Relaxed structures: Pd3B

In Pd3B, every Pd atom was replaced by Ag or Pt. Each began in the structure of Pd3B, and the atoms and the lattice relaxed within its symmetry.

Pd3B (P6322), relaxed in vdW-DF-cx (VASP):
{"group": "P6_322", "cell": {"a": 5.011, "c": 4.813}, "sites": [["B", "2c", "1/3", "2/3", 0.25], ["Pd", "6g", 0, 0.3205, 0]]}

Pd3B (P6322), relaxed in OFR2 (VASP):
{"group": "P6_322", "cell": {"a": 5.016, "c": 4.816}, "sites": [["B", "2c", "1/3", "2/3", 0.25], ["Pd", "6g", 0, 0.3207, 0]]}

Pd3B (P6322), relaxed in SCAN (VASP):
{"group": "P6_322", "cell": {"a": 5.009, "c": 4.826}, "sites": [["B", "2c", "1/3", "2/3", 0.25], ["Pd", "6g", 0, 0.323, 0]]}

Ag3B (P6322), relaxed in r2SCAN (our DFT code):
{"group": "P6_322", "cell": {"a": 5.216, "c": 5.258}, "sites": [["Ag", "6g", 0, 0.3193, 0], ["B", "2c", "1/3", "2/3", 0.25]]}

Ag3B (P6322), relaxed in PBEsol (our DFT code):
{"group": "P6_322", "cell": {"a": 5.172, "c": 5.155}, "sites": [["Ag", "6g", 0, 0.319, 0], ["B", "2c", "1/3", "2/3", 0.25]]}

Ag3B (P6322), relaxed in vdW-DF-cx (VASP):
{"group": "P6_322", "cell": {"a": 5.19, "c": 5.164}, "sites": [["Ag", "6g", 0, 0.3176, 0], ["B", "2c", "1/3", "2/3", 0.25]]}

Ag3B (P6322), relaxed in OFR2 (VASP):
{"group": "P6_322", "cell": {"a": 5.188, "c": 5.211}, "sites": [["Ag", "6g", 0, 0.3175, 0], ["B", "2c", "1/3", "2/3", 0.25]]}

Ag3B (P6322), relaxed in SCAN (VASP):
{"group": "P6_322", "cell": {"a": 5.212, "c": 5.155}, "sites": [["Ag", "6g", 0, 0.3191, 0], ["B", "2c", "1/3", "2/3", 0.25]]}

Pt3B (P6322), relaxed in vdW-DF-cx (VASP):
{"group": "P6_322", "cell": {"a": 5.068, "c": 4.886}, "sites": [["B", "2c", "1/3", "2/3", 0.25], ["Pt", "6g", 0, 0.3171, 0]]}

Pt3B (P6322), relaxed in OFR2 (VASP):
{"group": "P6_322", "cell": {"a": 5.064, "c": 4.887}, "sites": [["B", "2c", "1/3", "2/3", 0.25], ["Pt", "6g", 0, 0.3167, 0]]}

Pt3B (P6322), relaxed in SCAN (VASP):
{"group": "P6_322", "cell": {"a": 5.015, "c": 4.884}, "sites": [["B", "2c", "1/3", "2/3", 0.25], ["Pt", "6g", 0, 0.3169, 0]]}

Ag3B (P6322), held on the lattice of Pd3B, relaxed in r2SCAN (our DFT code):
{"group": "P6_322", "cell": {"a": 5.034, "c": 4.839}, "sites": [["Ag", "6g", 0, 0.3141, 0], ["B", "2c", "1/3", "2/3", 0.25]]}

Ag3B (P6322), held on the lattice of Pd3B, relaxed in PBEsol (our DFT code):
{"group": "P6_322", "cell": {"a": 4.994, "c": 4.805}, "sites": [["Ag", "6g", 0, 0.3146, 0], ["B", "2c", "1/3", "2/3", 0.25]]}

Ag3B (P6322), held on the lattice of Pd3B, relaxed in vdW-DF-cx (VASP):
{"group": "P6_322", "cell": {"a": 5.011, "c": 4.813}, "sites": [["Ag", "6g", 0, 0.3136, 0], ["B", "2c", "1/3", "2/3", 0.25]]}

Ag3B (P6322), held on the lattice of Pd3B, relaxed in OFR2 (VASP):
{"group": "P6_322", "cell": {"a": 5.016, "c": 4.816}, "sites": [["Ag", "6g", 0, 0.3132, 0], ["B", "2c", "1/3", "2/3", 0.25]]}

Ag3B (P6322), held on the lattice of Pd3B, relaxed in SCAN (VASP):
{"group": "P6_322", "cell": {"a": 5.009, "c": 4.826}, "sites": [["Ag", "6g", 0, 0.3146, 0], ["B", "2c", "1/3", "2/3", 0.25]]}
